CdSb2 (I4122)

The starting structure is a calculated one from the Alexandria database (agm002142262).

How was it computed?
Structure relaxed by r2SCAN in the program VASP. Also run on that structure: the hybrid HSE06 (VASP). Relaxed separately: PBEsol (VASP) and the machine-learned potential PET-MAD-S 1.6.

Computing times, on virtual CPUs of a shared Intel Xeon server
Method | k-points | One run
r2SCAN (VASP) | 8×8×8 | 5 min on 1 CPU
PBEsol (VASP) | 8×8×8 | 2.2 min on 1 CPU
MS-B86bl (VASP) | 8×8×8 | 2.9 min on 2 CPUs
TPSS (VASP) | 8×8×8 | 15 min on 2 CPUs
HSE06 (VASP) | 8×8×8 | 34 min on 16 CPUs
HSEsol (VASP) | 8×8×8 | 33 min on 16 CPUs
PET-MAD-S 1.6 | n/a | under 1 s on 1 CPU
One run is the wall time to compute the 6-atom cell from scratch, at fixed geometry with those k-points, plus any analysis of its bands, orbitals and charges, which differs between methods. HSE06 (VASP) takes its exact exchange from every second k-point along each axis. HSEsol (VASP) takes its exact exchange from every second k-point along each axis.

Spin-orbit coupling is left out of the properties listed below, though the crystal holds Sb. The density of states is a broadened average over interpolated bands, and can be 20% or more from the value at the Fermi level itself.

Where are the atoms?
{"space_group": "I4122 (No. 98)", "abc_angstrom": [8.712, 8.712, 5.076], "angles": [90, 90, 90], "sites": [["Cd", "4a", 0, 0, 0], ["Sb", "8f", 0.25, 0.0439, 0.375]]}

What does the calculation predict?
Property | Method and value
Band gap (eV) | r2SCAN gives 0.15, HSE06 gives 0.37, PBEsol gives 0.00
Formation energy (eV/atom) | r2SCAN gives −0.059, PBEsol gives 0.026, PET-MAD-S 1.6 gives −0.043
Volume per atom (Å³) | r2SCAN gives 32.11, PBEsol gives 30.62, PET-MAD-S 1.6 gives 32.13
Bulk modulus (GPa) | r2SCAN gives 34, PBEsol gives 36, PET-MAD-S 1.6 gives 32
Density of states at E_F (states/eV per atom) | PBEsol gives 0.13
Shear modulus (GPa) | r2SCAN gives 16, PBEsol gives 14, PET-MAD-S 1.6 gives 18
Highest phonon at Γ (cm⁻¹) | PBEsol gives 172, PET-MAD-S 1.6 gives 177

What is known of its stability?
At 0 K, PBEsol finds no imaginary vibration at the zone centre.